Relaxed structures: ZnSe

One point defect at a time was put into strained ZnSe: Zn interstitial; H interstitial; O interstitial. The perfect cell has 32 atoms. Its lattice was held, and the atoms relaxed.

ZnSe (I-4m2), under +1.2% of biaxial strain in the (001) plane, relaxed in PBEsol (VASP):
{"group": "I-4m2", "cell": {"a": 4.035, "c": 5.563}, "sites": [["Se", "2c", 0, 0.5, 0.25], ["Zn", "2a", 0, 0, 0]]}

A neutral Zn interstitial in ZnSe (I-4m2), under +1.2% of biaxial strain in the (001) plane, 32-atom cell, relaxed in PBEsol (VASP):
{"group": "I-42m", "cell": {"a": 11.411, "c": 11.126}, "sites": [["Se", "4d", 0, 0.5, 0.25], ["Se", "4e", 0, 0, 0.2614], ["Se", "8f", 0, 0.258, 0], ["Se", "8g", 0, 0.2507, 0.5], ["Se", "8i", 0.2484, 0.2484, 0.2482], ["Zn", "2a", 0, 0, 0], ["Zn", "8i", 0.1262, 0.1262, 0.3798], ["Zn", "8i", 0.128, 0.128, 0.8705], ["Zn", "16j", 0.1216, 0.3748, 0.6256]]}

A neutral H interstitial in ZnSe (I-4m2), under +1.2% of biaxial strain in the (001) plane, 32-atom cell, spin-polarized, relaxed in PBEsol (VASP):
33
Lattice="0 -8.0691 5.5629 0 -8.0691 -5.5629 8.0691 0 -5.5629" pbc="T T T"
Zn 8.021 -8.066 -11.087
Se 8.022 -10.085 -9.699
Zn 5.998 -10.079 -8.308
Zn 6.045 -6.052 -8.3
Se 5.985 -12.055 -6.874
Se 6.007 -8.065 -6.912
Se 6.007 -4.039 -6.912
Zn 3.974 -12.09 -5.511
Zn 8.021 -12.107 -5.524
Zn 3.982 -8.077 -5.525
Se 3.897 -6.052 -4.161
Se 4.072 -14.121 -4.148
Se 8.019 -14.121 -4.147
Se 3.997 -10.084 -4.141
Se 8.022 -10.087 -4.136
Se 3.997 -2.019 -4.141
H 7.078 -6.052 -3.502
Zn 1.987 -10.115 -2.779
Zn 2.109 -14.121 -2.716
Zn 5.998 -10.094 -2.745
Zn 1.929 -6.052 -2.743
Zn 5.714 -6.052 -2.563
Se 1.969 -12.105 -1.36
Se 2.016 -8.108 -1.416
Se 2.016 -3.996 -1.416
Se 5.985 -8.118 -1.311
Zn -0.001 -8.161 -0.057
Zn -0.001 -3.943 -0.057
Zn 3.982 -12.096 0.038
Zn 3.974 -8.083 0.051
Se 0.448 -6.052 1.076
Zn 1.987 -10.057 2.783
Se 1.969 -8.067 4.203

A neutral O interstitial in ZnSe (I-4m2), under +1.2% of biaxial strain in the (001) plane, 32-atom cell, relaxed in PBEsol (VASP):
33
Lattice="0 -8.0691 5.5629 0 -8.0691 -5.5629 8.0691 0 -5.5629" pbc="T T T"
Se 6.028 -11.976 -6.98
Se 2.137 -8.073 -6.994
Se 6.073 -8.07 -6.983
Se 6.089 -4.124 -6.96
Zn 4.038 -12.012 -5.563
Zn 8.04 -8.053 -5.553
Zn 4.103 -8.01 -5.567
Zn 0.25 -8.062 -5.514
Se 3.971 -5.958 -4.254
Se 8.049 -14.091 -4.239
Se 4.013 -14.015 -4.155
Se 0.055 -10.126 -4.168
Se 4.079 -10.012 -4.147
Se 7.983 -6.101 -4.071
Zn 6.149 -10.257 -2.89
Zn 6.03 -1.954 -2.886
Zn 6.053 -14.164 -2.818
Zn 2.051 -10.076 -2.773
Zn 1.988 -5.994 -2.834
Zn 5.886 -5.91 -2.769
Zn 2.057 -2.042 -2.802
Se 1.915 -8.018 -1.457
O 5.255 -7.251 -1.506
Se 2.036 -12.089 -1.422
Se 2.008 -4.03 -1.373
Se 6.279 -8.705 -1.048
Zn 0.004 -12.085 -0.09
Zn 3.887 -7.825 -0.092
Zn 4.049 -11.999 -0.043
Zn 0.004 -4.106 0.045
Se 0.069 -10.11 1.324
Se 4.003 -9.96 1.306
Zn 2 -6.04 2.784
